Computed properties of Zn2SnSe2Te (Imm2)

This crystal was derived from Pb2SnSe2Te (Imm2; itself made from PbSe by substitution) by replacing Pb by Zn.

Method
PBEsol: plane-wave DFT (VASP), gave the structure

Computing times, on virtual CPUs of a shared server
Method | k-points | One run
PBEsol (VASP) | 9×9×9 | 5.2 min on 1 CPU
One run is the wall time to compute the 6-atom cell from scratch, at fixed geometry with those k-points, plus any analysis of its bands, orbitals and charges, which differs between methods.

A machine-learned potential finds that this structure, once disturbed, distorts and gains at least 106 meV per atom. The density of states is a broadened average over interpolated bands, and can be 20% or more from the value at the Fermi level itself.

Structure
The crystal is orthorhombic, Imm2 (No. 44), with a = 3.978 Å, b = 5.646 Å, c = 11.893 Å. Its sites are Se 2b (1/2, 0, 0.4860), 2b (1/2, 0, 0.1641); Sn 2a (0, 0, 0.6554); Te 2b (0, 1/2, 0.3483); Zn 2a (0, 0, 0.0146), 2a (0, 0, 0.3316).

Properties
Formation energy (eV/atom): PBEsol gives −0.314
Volume per atom (Å³): PBEsol gives 22.26
Density of states at E_F (states/eV per atom): PBEsol gives 0.27

It has no band gap in PBEsol. The machine-learned potential PET-OMat-S has no result, as its cell changes shape by over a third as it relaxes.